Relaxed structures: TiNbN2

In TiNbN2, a fraction x of the N atoms was replaced by C. Every composition used one cell of 8 atoms with 4 of these sites, and the atoms and the lattice relaxed.

Ti2Nb2C3N (I4/mmm), relaxed in PBEsol (GPAW):
{"group": "I4/mmm", "cell": {"a": 4.356, "c": 8.721}, "sites": [["C", "2a", 0, 0, 0], ["C", "4d", 0, 0.5, 0.25], ["N", "2b", 0, 0, 0.5], ["Nb", "4c", 0, 0.5, 0], ["Ti", "4e", 0, 0, 0.2458]]}
